Relaxed structures: CoFe

In CoFe, one Co atom in 16 was replaced by Be or Rh. All runs used one cell of 32 atoms, in which the atoms and the lattice relaxed.

CoFe (Pm-3m), spin-polarized, relaxed in optPBE-vdW (VASP):
{"group": "Pm-3m", "cell": {"a": 2.846}, "sites": [["Co", "1b", 0.5, 0.5, 0.5], ["Fe", "1a", 0, 0, 0]]}

Be substituting for Co in CoFe (Pm-3m), 1 in 16, spin-polarized, relaxed in r2SCAN (VASP):
{"group": "Fm-3m", "cell": {"a": 11.318}, "sites": [["Be", "4a", 0, 0, 0], ["Co", "4b", 0, 0, 0.5], ["Co", "8c", 0.25, 0.25, 0.25], ["Co", "24d", 0, 0.25, 0.25], ["Co", "24e", 0, 0, 0.2484], ["Fe", "32f", 0.1246, 0.1246, 0.1246], ["Fe", "32f", 0.125, 0.125, 0.375]]}

Be substituting for Co in CoFe (Pm-3m), 1 in 16, spin-polarized, relaxed in PBEsol (VASP):
{"group": "Fm-3m", "cell": {"a": 11.156}, "sites": [["Be", "4a", 0, 0, 0], ["Co", "4b", 0, 0, 0.5], ["Co", "8c", 0.25, 0.25, 0.25], ["Co", "24d", 0, 0.25, 0.25], ["Co", "24e", 0, 0, 0.2493], ["Fe", "32f", 0.1241, 0.1241, 0.1241], ["Fe", "32f", 0.1253, 0.1253, 0.3747]]}

Be substituting for Co in CoFe (Pm-3m), 1 in 16, spin-polarized, relaxed in optPBE-vdW (VASP):
{"group": "Fm-3m", "cell": {"a": 11.35}, "sites": [["Be", "4a", 0, 0, 0], ["Co", "4b", 0, 0, 0.5], ["Co", "8c", 0.25, 0.25, 0.25], ["Co", "24d", 0, 0.25, 0.25], ["Co", "24e", 0, 0, 0.2489], ["Fe", "32f", 0.1241, 0.1241, 0.1241], ["Fe", "32f", 0.1252, 0.1252, 0.3748]]}

Rh substituting for Co in CoFe (Pm-3m), 1 in 16, spin-polarized, relaxed in r2SCAN (VASP):
{"group": "Fm-3m", "cell": {"a": 11.387}, "sites": [["Co", "4b", 0, 0, 0.5], ["Co", "8c", 0.25, 0.25, 0.25], ["Co", "24d", 0, 0.25, 0.25], ["Co", "24e", 0, 0, 0.2501], ["Fe", "32f", 0.1245, 0.1245, 0.3755], ["Fe", "32f", 0.1276, 0.1276, 0.1276], ["Rh", "4a", 0, 0, 0]]}

Rh substituting for Co in CoFe (Pm-3m), 1 in 16, spin-polarized, relaxed in PBEsol (VASP):
{"group": "Fm-3m", "cell": {"a": 11.237}, "sites": [["Co", "4b", 0, 0, 0.5], ["Co", "8c", 0.25, 0.25, 0.25], ["Co", "24d", 0, 0.25, 0.25], ["Co", "24e", 0, 0, 0.2495], ["Fe", "32f", 0.1243, 0.1243, 0.3757], ["Fe", "32f", 0.128, 0.128, 0.128], ["Rh", "4a", 0, 0, 0]]}

Rh substituting for Co in CoFe (Pm-3m), 1 in 16, spin-polarized, relaxed in optPBE-vdW (VASP):
{"group": "Fm-3m", "cell": {"a": 11.428}, "sites": [["Co", "4b", 0, 0, 0.5], ["Co", "8c", 0.25, 0.25, 0.25], ["Co", "24d", 0, 0.25, 0.25], ["Co", "24e", 0, 0, 0.2496], ["Fe", "32f", 0.1243, 0.1243, 0.3757], ["Fe", "32f", 0.128, 0.128, 0.128], ["Rh", "4a", 0, 0, 0]]}
